Computed properties of K2SeCl2Br4 (I4/m)

The starting structure is a calculated one, made by putting other elements into a structure from the Materials Project or the Crystallography Open Database and relaxing it with the learned potential PET-OMat.

Method
Structure relaxed by HSE06 in the program VASP. Relaxed separately: r2SCAN (VASP), the machine-learned potential MACE-MPA-0+D3(BJ) and r2SCAN+D4 (VASP).

Computing times, on virtual CPUs of a shared Intel Xeon server
Method | k-points | One run
HSE06 (VASP) | 2×2×2 | 3.8 min on 2 CPUs
r2SCAN (VASP) | 5×5×5 | 5.9 min on 1 CPU
r2SCAN+D4 (VASP) | 5×5×5 | 3.1 min on 4 CPUs
TM (VASP) | 5×5×5 | 6.7 min on 4 CPUs
r2SCAN0 (VASP) | 2×2×2 | 78 s on 8 CPUs
HSE06+BSE (VASP) | 5×5×5 | 61 min on 16 CPUs
MACE-MPA-0+D3(BJ) | n/a | under 1 s on 1 CPU
One run is the wall time to compute the 9-atom cell from scratch, at fixed geometry with those k-points, plus any analysis of its bands, orbitals and charges, which differs between methods. Semilocal runs correct the energies, forces and stresses of HSE06 (VASP) and r2SCAN0 (VASP) for a coarse k-mesh, and a single run's time leaves them out. The time of a method with +BSE in its name includes its semilocal bands and screening, but not the run whose gap it borrows.

A machine-learned potential finds that this structure, once disturbed, distorts and gains at least 6 meV per atom. The formation energy's elemental references include the Br2 molecule. The HSE06 k-mesh is coarse, which can put its gap about 0.05 eV off.

Structure
data_K2SeCl2Br4
_symmetry_space_group_name_H-M 'I4/m'
_symmetry_Int_Tables_number 87
_cell_length_a 7.355
_cell_length_b 7.355
_cell_length_c 10.518
_cell_angle_alpha 90
_cell_angle_beta 90
_cell_angle_gamma 90
loop_
_atom_site_label
_atom_site_fract_x
_atom_site_fract_y
_atom_site_fract_z
Cl1 0 0 0.2279
K1 0 0.5 0.25
Se1 0 0 0
Br1 0.2104 0.2775 0

Se has 4 Br at 2.56 and 2 Cl at 2.40 Å.

Properties
Property | HSE06 | r2SCAN | MACE-MPA-0+D3(BJ) | r2SCAN+D4
Band gap (eV) | 2.81 | 2.14 | n/a | 2.10
Formation energy (eV/atom) | −1.018 | −1.177 | −1.266 | n/a
Volume per atom (Å³) | 31.61 | 30.48 | 30.53 | 29.81
Harmonic-mean electron mass (m_e) | 0.547 | 0.522 | n/a | n/a
Harmonic-mean hole mass (m_e) | 1.45 | n/a | n/a | n/a

In HSE06 the gap is indirect; the conduction edge is mainly Se p and Br p. Excitons were added by the Bethe-Salpeter equation (HSE06+BSE, in VASP), on r2SCAN bands moved rigidly to the gap of HSE06. In tests, such excitons' binding energies lay 10 to 90% above those of published calculations. The ions are held still. In a polar crystal their screening weakens the real binding, at times severalfold if it is well under 1 eV. HSE06's gap is often 1 to 3 eV too narrow in a wide-gap crystal, and about 1 eV in a thin film, which puts the excitons too low by as much, and an index up to 15% too high. In HSE06+BSE, the lowest direct exciton's binding energy is 1.19 eV and the lowest bright exciton's energy is 1.92 eV. The binding energy counts from the smallest direct gap, and that exciton is bright.

Stability
At 0 K, MACE-MPA-0+D3(BJ) finds a vibration that is very soft or unstable.